Orthorhombic Rb2MgI3Cl from first principles

This crystal was derived from Cs2MgI4 (I4/mmm) by replacing Cs by Rb, then replacing 25% of the I by Cl in an ordered pattern.

Structure relaxed by r2SCAN in our DFT code. Also run on that structure: AK13 (VASP). Relaxed separately: PBEsol (our DFT code) and r2SCAN+D3(BJ)-ATM (our DFT code).

Computing times, on virtual CPUs of a shared AMD EPYC server
Method | k-points | One run
r2SCAN (our DFT code) | 4×4×4 | 40 s on 1 CPU
PBEsol (our DFT code) | 4×4×4 | 25 s on 1 CPU
AK13 (VASP) | 4×4×4 | not given
r2SCAN+D3(BJ)-ATM (our DFT code) | 4×4×4 | 21 s on 1 CPU
HSE06 (our DFT code) | 3×3×3 | 33 s on 1 CPU
HSE06+BSE (VASP) | 5×5×5 | not given
One run is the wall time to compute the 7-atom cell from scratch, at fixed geometry with those k-points, plus any analysis of its bands, orbitals and charges, which differs between methods. The time of a method with +BSE in its name includes its semilocal bands and screening, but not the run whose gap it borrows.

Spin-orbit coupling is left out of the properties listed below, though the crystal holds I. The formation energy's elemental references include the I2 molecule. AK13 is Armiento and Kümmel's GGA for exchange, whose potential mimics the derivative discontinuity, with no correlation.

Orthorhombic, Immm (No. 71), with a = 4.995 Å, b = 5.827 Å, c = 18.719 Å
Mg 2a (0, 0, 0)
Cl 2b (1/2, 0, 0)
I 2d (0, 1/2, 0), 4i (0, 0, 0.1592)
Rb 4i (0, 0, 0.3567)

Rb has 7 I at 3.67 to 3.85 Å; Mg has 2 Cl at 2.50 and 4 I at 2.91 to 2.98 Å.

Property | r2SCAN | PBEsol | r2SCAN+D3(BJ)-ATM | AK13
Band gap (eV) | 3.88 | 3.22 | 3.93 | 4.99
Formation energy (eV/atom) | −1.794 | −1.609 | −1.865 | n/a
Volume per atom (Å³) | 38.92 | 37.64 | 38.06 | n/a
Mean static permittivity | 9.1 | n/a | 8.5 | n/a
Bulk modulus (GPa) | n/a | 17 | n/a | n/a
Harmonic-mean electron mass (m_e) | 0.443 | 0.395 | 0.454 | 0.708
Long-wavelength refractive index | 1.74 | 1.82 | 1.75 | 1.63
Shear modulus (GPa) | n/a | 6 | n/a | n/a
Debye temperature from elasticity (K) | n/a | 128 | n/a | n/a

In r2SCAN the valence edge is mainly I p. Excitons were added by the Bethe-Salpeter equation (HSE06+BSE, in VASP), on PBEsol bands moved rigidly to the gap of HSE06. In tests, such excitons' binding energies lay up to 35% above those of published calculations. The ions are held still. In a polar crystal their screening weakens the real binding, at times severalfold if it is well under 1 eV. The equation's k-mesh and limited bands can put its refractive index 5% off, or 10% near the absorption edge. HSE06's gap is often 1 to 3 eV too narrow in a wide-gap crystal, and about 1 eV in a thin film, which puts the excitons too low by as much, and an index up to 15% too high. In HSE06+BSE, the lowest direct exciton's binding energy is 0.59 eV, the lowest bright exciton's energy is 3.63 eV and the mean refractive index at 589 nm is 2.02. The binding energy counts from the smallest direct gap, and that exciton is bright.

At 0 K, r2SCAN finds no imaginary vibration at the zone centre.